Relaxed structures: FeTe

In FeTe, every Te atom was replaced by S or Se. Each began in the structure of FeTe, and the atoms and the lattice relaxed within its symmetry.

FeTe (P4/nmm), spin-polarized, relaxed in rVV10 (our DFT code):
{"group": "P4/nmm", "origin": 2, "cell": {"a": 3.661, "c": 6.666}, "sites": [["Fe", "2a", 0.25, 0.75, 0], ["Te", "2c", 0.25, 0.25, 0.7218]]}

FeSe (P4/nmm), not the ground state, relaxed in r2SCAN+rVV10 (our DFT code) (doubtful):
{"group": "P4/nmm", "origin": 2, "cell": {"a": 3.631, "c": 5.478}, "sites": [["Fe", "2a", 0.25, 0.75, 0], ["Se", "2c", 0.25, 0.25, 0.7489]]}

FeSe (P4/nmm), held on the lattice of FeTe, relaxed in rVV10 (our DFT code):
{"group": "P4/nmm", "origin": 2, "cell": {"a": 3.661, "c": 6.666}, "sites": [["Fe", "2a", 0.25, 0.75, 0], ["Se", "2c", 0.25, 0.25, 0.7841]]}

FeSe (P4/nmm), held on the lattice of FeTe, relaxed in LDA (VASP):
{"group": "P4/nmm", "origin": 2, "cell": {"a": 3.59, "c": 6.201}, "sites": [["Fe", "2a", 0.25, 0.75, 0], ["Se", "2c", 0.25, 0.25, 0.7773]]}

FeSe (P4/nmm), held on the lattice of FeTe, relaxed in r2SCAN+rVV10 (our DFT code):
{"group": "P4/nmm", "origin": 2, "cell": {"a": 3.597, "c": 6.882}, "sites": [["Fe", "2a", 0.25, 0.75, 0], ["Se", "2c", 0.25, 0.25, 0.7963]]}
